Crystal record: Cs6Ag3AuI2 (C2)

Cs6Ag3AuI2 was built from Cs3Au2I (Immm) by rearranging the I and Au atoms into a pattern of space group C2/c, then replacing 75% of the Au by Ag in an ordered pattern.

VASP relaxed the cell in HSE06, with PBE PAW potentials (Ag, I_GW, Cs_sv, Au), a 450 eV cutoff, Gaussian smearing of 0.02 eV, 25% exact exchange screened at 0.2 1/Å, and energies, forces and stresses corrected to twice the k-points along each axis by r2SCAN's change. A copy was also relaxed with r2SCAN (VASP).

Computing times, on virtual CPUs of a shared Intel Xeon server
Method | k-points | One run
HSE06 (VASP) | 2×2×2 | 4.2 min on 16 CPUs
r2SCAN (VASP) | 4×4×3 | 4.5 min on 8 CPUs
mTASK (VASP) | 4×4×3 | 5.9 min on 6 CPUs
PBE0 (VASP) | 2×2×2 | 3.5 min on 16 CPUs
One run is the wall time to compute the 12-atom cell from scratch, at fixed geometry with those k-points, plus any analysis of its bands, orbitals and charges, which differs between methods. Semilocal runs correct the energies, forces and stresses of HSE06 (VASP) for a coarse k-mesh, and a single run's time leaves them out.

Spin-orbit coupling is left out of the properties listed below, though the crystal holds I. The formation energy's elemental references include the I2 molecule. The HSE06 k-mesh is coarse, which can put its gap about 0.05 eV off.

{"space_group": "C2 (No. 5)", "abc_angstrom": [9.515, 16.524, 9.51], "angles": [90, 109.5, 90], "sites": [["I", "2b", 0, 0.25, 0.5], ["Ag", "2a", 0, 0.7479, 0], ["Cs", "4c", 0.2541, 0.255, 0.2551], ["Cs", "4c", 0.2439, 0.0792, 0.7454], ["Cs", "4c", 0.2459, 0.9159, 0.2531], ["Au", "2b", 0, 0.9167, 0.5], ["I", "2a", 0, 0.4168, 0], ["Ag", "2b", 0, 0.5831, 0.5], ["Ag", "2a", 0, 0.0856, 0]]}

Property | Method and value
Band gap (eV) | HSE06 gives 2.09, r2SCAN gives 1.90
Formation energy (eV/atom) | HSE06 gives −0.562, r2SCAN gives −0.596
Volume per atom (Å³) | HSE06 gives 58.73, r2SCAN gives 55.49

In HSE06 the gap is direct in this ordered cell; the valence edge is mainly Ag s. mTASK in the program VASP disagrees on the band gap, giving 3.83 eV. PBE0 typically makes a semiconductor's gap 0.5 eV too wide. The hybrid PBE0 in the program VASP disagrees on the band gap, giving 2.74 eV.

At 0 K, the machine-learned potential SevenNet-l3i5 finds a vibration that is very soft or unstable.